Relaxed structures: GeSi2N4

One point defect at a time was put into GeSi2N4: Ge vacancy; Si-on-Ge antisite; O interstitial. The perfect cell has 28 atoms. Its lattice was held, and the atoms relaxed.

A neutral Ge vacancy in GeSi2N4 (I-42d), 28-atom cell, spin-polarized, relaxed in PBEsol (VASP):
{"group": "P-4", "cell": {"a": 6.544, "c": 6.634}, "sites": [["Ge", "1d", 0.5, 0.5, 0.5], ["Ge", "2g", 0, 0.5, 0.2476], ["N", "4h", 0.0245, 0.7343, 0.404], ["N", "4h", 0.0267, 0.7515, 0.8431], ["N", "4h", 0.2282, 0.4578, 0.0885], ["N", "4h", 0.2794, 0.4561, 0.6607], ["Si", "4h", 0.1176, 0.2462, 0.6295], ["Si", "4h", 0.2435, 0.6119, 0.8728]]}

A neutral Si-on-Ge antisite in GeSi2N4 (I-42d), 28-atom cell, relaxed in PBEsol (VASP):
{"group": "P-4", "cell": {"a": 6.544, "c": 6.634}, "sites": [["Ge", "1d", 0.5, 0.5, 0.5], ["Ge", "2g", 0, 0.5, 0.2531], ["N", "4h", 0.0348, 0.7824, 0.8473], ["N", "4h", 0.0362, 0.7285, 0.4131], ["N", "4h", 0.2273, 0.4661, 0.0906], ["N", "4h", 0.2692, 0.4659, 0.6624], ["Si", "1a", 0, 0, 0], ["Si", "4h", 0.1159, 0.2485, 0.6289], ["Si", "4h", 0.2487, 0.6216, 0.8773]]}

A neutral O interstitial in GeSi2N4 (I-42d), 28-atom cell, relaxed in PBEsol (VASP):
29
Lattice="0 6.5436 0 6.5436 0 0 0 0 -6.6343" pbc="T T T"
Ge 0.041 0.025 -6.532
N 5.033 3.11 -6.061
N 1.495 3.447 -5.981
Si 4.069 1.683 -5.798
Si 2.586 4.786 -5.834
N 1.66 6.183 -5.688
N 4.96 0.206 -5.609
Ge 6.473 3.491 -4.993
O 0.427 1.112 -4.555
N 3.107 1.768 -4.346
N 3.517 4.767 -4.348
Si 1.922 0.521 -4.228
Si 4.88 5.854 -4.11
N 6.322 4.931 -3.897
N 6.37 2.12 -3.829
Ge 3.242 3.278 -3.276
N 1.814 6.323 -2.678
N 4.74 0.243 -2.646
Si 0.761 4.946 -2.451
Si 5.653 1.687 -2.354
N 4.711 3.105 -2.201
N 1.725 3.501 -2.25
Ge 3.261 0.012 -1.57
N 0.204 1.495 -1.016
N 6.339 5.083 -1.015
Si 1.602 2.504 -0.81
Si 4.926 4.1 -0.837
N 3.037 1.542 -0.577
N 3.507 5.016 -0.626
